Relaxed structures: Ga2NP

Superlattices of Ga2NP and Al2NP were built with (11-20) interfaces. Each has n planes of Ga and then n of Al, and n was varied. Each stands free: its atoms and lattice relaxed, so the two kinds of layer share one in-plane lattice. The two pure crystals are given unstrained, in the same structure.

Ga2NP (P3m1), relaxed in PBE (VASP):
{"group": "P3m1", "cell": {"a": 3.554, "c": 5.902}, "sites": [["Ga", "1a", 0, 0, 0.5377], ["Ga", "1c", "2/3", "1/3", 0.9669], ["N", "1a", 0, 0, 0.8728], ["P", "1c", "2/3", "1/3", 0.3706]]}

AlGaNP (Pm), 1 + 1 superlattice, relaxed in PBE (VASP):
{"group": "Pm", "cell": {"a": 5.86, "b": 3.517, "c": 6.091, "beta": 90.16}, "sites": [["Al", "1a", 0.044, 0, 0.3341], ["Al", "1a", 0.4521, 0, 0.0017], ["Ga", "1b", 0.0298, 0.5, 0.8348], ["Ga", "1b", 0.4638, 0.5, 0.4967], ["N", "1a", 0.1292, 0, 0.0109], ["N", "1b", 0.123, 0.5, 0.4902], ["P", "1a", 0.6368, 0, 0.3294], ["P", "1b", 0.6254, 0.5, 0.8356]]}

Al2NP (P3m1), relaxed in PBE (VASP):
{"group": "P3m1", "cell": {"a": 3.485, "c": 5.798}, "sites": [["Al", "1a", 0, 0, 0.5459], ["Al", "1c", "2/3", "1/3", 0.9588], ["N", "1a", 0, 0, 0.875], ["P", "1c", "2/3", "1/3", 0.3683]]}
